Relaxed structures: Pb7SnS6Se2

In Pb7SnS6Se2, one Pb atom in 14 (next to 5 S and 1 Se) was replaced by Cu, Ge or Bi. All runs used one cell of 32 atoms, in which the atoms and the lattice relaxed.

Pb7SnS6Se2 (P-1), relaxed in r2SCAN:
{"group": "P-1", "cell": {"a": 4.247, "b": 7.354, "c": 14.724, "alpha": 99.61, "beta": 90.01, "gamma": 106.77}, "sites": [["Pb", "1b", 0, 0, 0.5], ["Pb", "2i", 0.2491, 0.4985, 0.8782], ["Pb", "2i", 0.2542, 0.5081, 0.3668], ["Pb", "2i", 0.4997, 0.9993, 0.7558], ["S", "2i", 0.1198, 0.2398, 0.6909], ["S", "2i", 0.1262, 0.2522, 0.1811], ["S", "2i", 0.3783, 0.7566, 0.0585], ["Se", "2i", 0.3715, 0.7431, 0.5643], ["Sn", "1a", 0, 0, 0]]}

Pb7SnS6Se2 (P-1), relaxed in HISS+SOC:
{"group": "P-1", "cell": {"a": 4.22, "b": 7.311, "c": 14.638, "alpha": 80.4, "beta": 89.98, "gamma": 73.23}, "sites": [["Pb", "1b", 0, 0, 0.5], ["Pb", "2i", 0.2512, 0.4976, 0.8786], ["Pb", "2i", 0.2533, 0.4935, 0.3668], ["Pb", "2i", 0.4987, 0.0026, 0.2446], ["S", "2i", 0.12, 0.7601, 0.6908], ["S", "2i", 0.1263, 0.7482, 0.1811], ["S", "2i", 0.3784, 0.2437, 0.0583], ["Se", "2i", 0.3718, 0.2565, 0.5644], ["Sn", "1a", 0, 0, 0]]}

Ge substituting for Pb (next to 5 S and 1 Se) in Pb7SnS6Se2 (P-1), 1 in 14, relaxed in r2SCAN:
32
Lattice="-6.9921 2.1723 0.0202 -0.027 8.5996 0.0104 -4.4026 -2.1535 -14.5615" pbc="T T T"
S -6.285 -0.195 -13.691
S -6.375 4.492 -13.614
Pb -8.297 6.457 -12.873
Pb -8.285 2.255 -12.798
S -10.067 4.219 -11.787
S -10.124 8.724 -11.691
Pb -5.019 0.016 -11.071
Pb -5.066 4.401 -11.048
S -6.893 2.2 -9.97
S -6.883 6.417 -9.99
Pb -8.787 4.322 -9.251
Pb -8.788 8.664 -9.237
Se -3.736 -0.012 -8.15
Se -3.737 4.292 -8.129
Pb -5.651 2.167 -7.356
Pb -5.7 6.445 -7.358
Se -7.682 4.34 -6.227
Se -7.583 8.539 -6.109
Pb -2.561 -0.017 -5.367
Pb -2.471 4.3 -5.37
S -4.609 1.836 -4.45
S -4.654 6.665 -4.405
Ge -6.106 8.561 -3.819
Pb -6.413 4.323 -3.526
S -1.263 4.082 -2.606
S -1.363 0.15 -2.514
Pb -3.218 2.132 -1.821
Pb -3.25 6.507 -1.81
S -5.108 8.385 -0.881
S -5.201 4.507 -0.756
Sn -6.919 6.497 -0.197
Sn -0.237 0.077 -0.068

Ge substituting for Pb (next to 5 S and 1 Se) in Pb7SnS6Se2 (P-1), 1 in 14, relaxed in PBEsol:
32
Lattice="-6.9251 2.0918 0.0118 -0.0018 8.3612 0.0006 -4.3823 -2.0904 -14.2684" pbc="T T T"
S -6.25 -0.016 -13.413
S -6.237 4.202 -13.416
Pb -8.1 2.082 -12.552
Pb -8.119 6.276 -12.598
S -10.039 4.183 -11.642
S -10.004 8.366 -11.583
Pb -4.955 -0.002 -10.83
Pb -4.954 4.183 -10.816
S -6.846 2.09 -9.814
S -6.859 6.277 -9.843
Pb -8.713 4.185 -9.077
Pb -8.687 8.359 -9.03
Se -3.735 0.008 -8.004
Se -3.738 4.178 -7.99
Pb -5.663 6.28 -7.169
Pb -5.652 2.084 -7.146
Se -7.664 4.22 -6.162
Se -7.577 8.331 -6.009
Pb -2.571 -0.007 -5.222
Pb -2.556 4.196 -5.214
S -4.637 1.903 -4.329
S -4.629 6.449 -4.328
Ge -6.135 8.352 -3.602
Pb -6.329 4.18 -3.477
S -1.273 4.169 -2.569
S -1.261 0.009 -2.537
Pb -3.125 2.08 -1.775
Pb -3.136 6.279 -1.781
S -5.148 8.344 -0.911
S -5.111 4.205 -0.806
Sn -6.882 6.293 -0.086
Sn -6.907 10.424 -0.082

Ge substituting for Pb (next to 5 S and 1 Se) in Pb7SnS6Se2 (P-1), 1 in 14, relaxed in HISS+SOC:
32
Lattice="-6.9571 2.2641 0.1007 -0.1117 8.6907 -0.0491 -4.147 -2.0312 -14.7045" pbc="T T T"
S -5.972 -0.165 -13.811
S -6.396 4.715 -13.581
Pb -8.097 6.706 -13.08
Pb -8.072 2.594 -12.885
S -9.839 4.334 -11.83
S -10.16 9.082 -11.645
Pb -4.832 0.18 -11.237
Pb -4.98 4.747 -11.169
S -6.763 6.53 -10.067
S -6.864 2.395 -9.889
Pb -8.647 4.559 -9.347
Pb -8.769 9.074 -9.301
Se -3.622 0.049 -8.171
Se -3.679 4.385 -8.167
Pb -5.554 2.366 -7.465
Pb -5.619 6.642 -7.522
Se -7.58 4.475 -6.188
Se -7.455 8.632 -6.171
Pb -2.373 4.407 -5.57
Pb -2.427 0.067 -5.489
S -4.399 1.737 -4.471
S -4.622 6.789 -4.375
Ge -6.05 8.68 -3.903
Pb -6.23 4.581 -3.623
S -1.127 3.978 -2.695
S -1.387 0.189 -2.434
Pb -3.123 2.162 -1.936
Pb -3.163 6.726 -1.882
S -5.021 8.35 -0.916
S -5.392 4.596 -0.579
Sn -6.942 6.638 -0.222
Sn -0.092 0.261 -0.095

Bi substituting for Pb (next to 5 S and 1 Se) in Pb7SnS6Se2 (P-1), 1 in 14, relaxed in r2SCAN:
32
Lattice="-7.0342 2.1127 0.0083 0.0234 8.5285 0.075 -4.5072 -2.2729 -14.5307" pbc="T T T"
Sn -4.654 2.007 -14.458
S -6.298 4.01 -13.671
S -6.365 0.023 -13.63
Pb -8.334 1.979 -12.755
Pb -8.352 6.279 -12.659
S -10.211 4.212 -11.816
S -10.099 8.338 -11.725
Pb -5.145 -0.096 -10.984
Pb -5.095 4.153 -10.955
S -6.939 2 -10.003
S -6.968 6.329 -10
Pb -8.91 4.167 -9.179
Pb -8.864 8.419 -9.136
Se -3.792 -0.065 -8.136
Se -3.802 4.167 -8.143
Pb -5.783 2.054 -7.296
Pb -5.773 6.313 -7.231
Se -7.757 4.208 -6.259
Se -7.705 8.423 -6.126
Pb -2.669 -0.051 -5.353
Pb -2.645 4.2 -5.318
S -4.633 2.02 -4.418
S -4.614 6.399 -4.406
Pb -6.415 4.212 -3.532
Bi -6.421 8.482 -3.483
S -1.154 -0.165 -2.597
S -1.252 4.367 -2.613
Pb -3.263 2.117 -1.761
Pb -3.225 6.331 -1.744
S -5.054 4.102 -0.874
S -5.144 8.657 -0.843
Sn -6.94 10.567 -0.017

Bi substituting for Pb (next to 5 S and 1 Se) in Pb7SnS6Se2 (P-1), 1 in 14, relaxed in PBEsol:
32
Lattice="-6.9419 2.0643 0.0194 0.0366 8.3785 0.0771 -4.4323 -2.2454 -14.3432" pbc="T T T"
Sn -4.432 1.949 -14.284
S -6.224 -0.125 -13.493
S -6.218 4.009 -13.467
Pb -8.159 1.939 -12.558
Pb -8.135 6.134 -12.515
S -10.048 4.046 -11.721
S -9.997 8.207 -11.621
Pb -5.006 -0.123 -10.825
Pb -4.993 4.066 -10.801
S -6.846 1.964 -9.867
S -6.846 6.167 -9.879
Pb -8.746 4.066 -9.048
Pb -8.724 8.255 -9.008
Se -3.728 -0.088 -8.055
Se -3.729 4.09 -8.035
Pb -5.692 2.004 -7.17
Pb -5.671 6.192 -7.126
Se -7.655 4.116 -6.191
Se -7.607 8.263 -6.072
Pb -2.624 -0.052 -5.243
Pb -2.615 4.124 -5.219
S -4.572 1.97 -4.359
S -4.563 6.29 -4.347
Pb -6.352 4.137 -3.457
Bi -6.334 8.321 -3.414
S -1.219 -0.098 -2.582
S -1.232 4.234 -2.589
Pb -3.209 2.078 -1.718
Pb -3.182 6.252 -1.694
S -5.056 4.119 -0.81
S -5.075 8.398 -0.835
Sn -6.93 2.065 0.018
